Relaxed structures: Cu2ZnGeTe4

In Cu2ZnGeTe4, one Cu atom in 8 (site 2 of 2) was replaced by Ca, Pd or Pt. All runs used one cell of 32 atoms, in which the atoms and the lattice relaxed.

Ca substituting for Cu (site 2 of 2) in Cu2ZnGeTe4 (I-4), 1 in 8, relaxed in r2SCAN:
{"group": "I-4", "cell": {"a": 8.691, "c": 24.106}, "sites": [["Ca", "2d", 0, 0.5, 0.75], ["Cu", "2a", 0, 0, 0], ["Cu", "2b", 0, 0, 0.5], ["Cu", "2c", 0, 0.5, 0.25], ["Cu", "8g", 0.2381, 0.2532, 0.1217], ["Ge", "4e", 0, 0, 0.2486], ["Ge", "4f", 0, 0.5, 0.5045], ["Te", "8g", 0.0041, 0.2254, 0.6759], ["Te", "8g", 0.0046, 0.7595, 0.9358], ["Te", "8g", 0.0059, 0.2633, 0.1867], ["Te", "8g", 0.0074, 0.7489, 0.4411], ["Zn", "8g", 0.2372, 0.7428, 0.1211]]}

Ca substituting for Cu (site 2 of 2) in Cu2ZnGeTe4 (I-4), 1 in 8, relaxed in PBEsol:
{"group": "I-4", "cell": {"a": 8.618, "c": 23.906}, "sites": [["Ca", "2d", 0, 0.5, 0.75], ["Cu", "2a", 0, 0, 0], ["Cu", "2b", 0, 0, 0.5], ["Cu", "2c", 0, 0.5, 0.25], ["Cu", "8g", 0.2384, 0.2533, 0.1218], ["Ge", "4e", 0, 0, 0.2484], ["Ge", "4f", 0, 0.5, 0.5047], ["Te", "8g", 0.0046, 0.2259, 0.6752], ["Te", "8g", 0.0055, 0.762, 0.9355], ["Te", "8g", 0.0065, 0.2649, 0.1865], ["Te", "8g", 0.0083, 0.7508, 0.4409], ["Zn", "8g", 0.2371, 0.743, 0.121]]}

Pd substituting for Cu (site 2 of 2) in Cu2ZnGeTe4 (I-4), 1 in 8, relaxed in r2SCAN:
{"group": "I-4", "cell": {"a": 8.519, "c": 24.073}, "sites": [["Cu", "2a", 0, 0, 0], ["Cu", "2b", 0, 0, 0.5], ["Cu", "2c", 0, 0.5, 0.25], ["Cu", "8g", 0.2475, 0.251, 0.1243], ["Ge", "4e", 0, 0, 0.2515], ["Ge", "4f", 0, 0.5, 0.5009], ["Pd", "2d", 0, 0.5, 0.75], ["Te", "8g", 0.0055, 0.7561, 0.9365], ["Te", "8g", 0.0056, 0.2541, 0.1875], ["Te", "8g", 0.0056, 0.7539, 0.4375], ["Te", "8g", 0.0079, 0.2537, 0.685], ["Zn", "8g", 0.2492, 0.2507, 0.3748]]}

Pd substituting for Cu (site 2 of 2) in Cu2ZnGeTe4 (I-4), 1 in 8, relaxed in PBEsol:
{"group": "I-4", "cell": {"a": 8.45, "c": 23.916}, "sites": [["Cu", "2a", 0, 0, 0], ["Cu", "2b", 0, 0, 0.5], ["Cu", "2c", 0, 0.5, 0.25], ["Cu", "8g", 0.2469, 0.251, 0.1242], ["Ge", "4e", 0, 0, 0.2515], ["Ge", "4f", 0, 0.5, 0.501], ["Pd", "2d", 0, 0.5, 0.75], ["Te", "8g", 0.006, 0.7585, 0.9361], ["Te", "8g", 0.0062, 0.7562, 0.4372], ["Te", "8g", 0.0062, 0.2564, 0.1873], ["Te", "8g", 0.0088, 0.2558, 0.6846], ["Zn", "8g", 0.249, 0.2508, 0.3748]]}

Pt substituting for Cu (site 2 of 2) in Cu2ZnGeTe4 (I-4), 1 in 8, relaxed in r2SCAN:
{"group": "I-4", "cell": {"a": 8.515, "c": 24.09}, "sites": [["Cu", "2a", 0, 0, 0], ["Cu", "2b", 0, 0, 0.5], ["Cu", "2c", 0, 0.5, 0.25], ["Cu", "8g", 0.2472, 0.2506, 0.1243], ["Ge", "4e", 0, 0, 0.2513], ["Ge", "4f", 0, 0.5, 0.5006], ["Pt", "2d", 0, 0.5, 0.75], ["Te", "8g", 0.0054, 0.7545, 0.4372], ["Te", "8g", 0.0055, 0.2541, 0.1875], ["Te", "8g", 0.0057, 0.7559, 0.9366], ["Te", "8g", 0.0083, 0.2561, 0.6853], ["Zn", "8g", 0.2491, 0.75, 0.1251]]}

Pt substituting for Cu (site 2 of 2) in Cu2ZnGeTe4 (I-4), 1 in 8, relaxed in PBEsol:
{"group": "I-4", "cell": {"a": 8.449, "c": 23.966}, "sites": [["Cu", "2a", 0, 0, 0], ["Cu", "2b", 0, 0, 0.5], ["Cu", "2c", 0, 0.5, 0.25], ["Cu", "8g", 0.2465, 0.2507, 0.1239], ["Ge", "4e", 0, 0, 0.2511], ["Ge", "4f", 0, 0.5, 0.5007], ["Pt", "2d", 0, 0.5, 0.75], ["Te", "8g", 0.0058, 0.7575, 0.437], ["Te", "8g", 0.0061, 0.7589, 0.9363], ["Te", "8g", 0.0063, 0.257, 0.1873], ["Te", "8g", 0.0092, 0.2576, 0.6846], ["Zn", "8g", 0.2484, 0.7499, 0.1249]]}
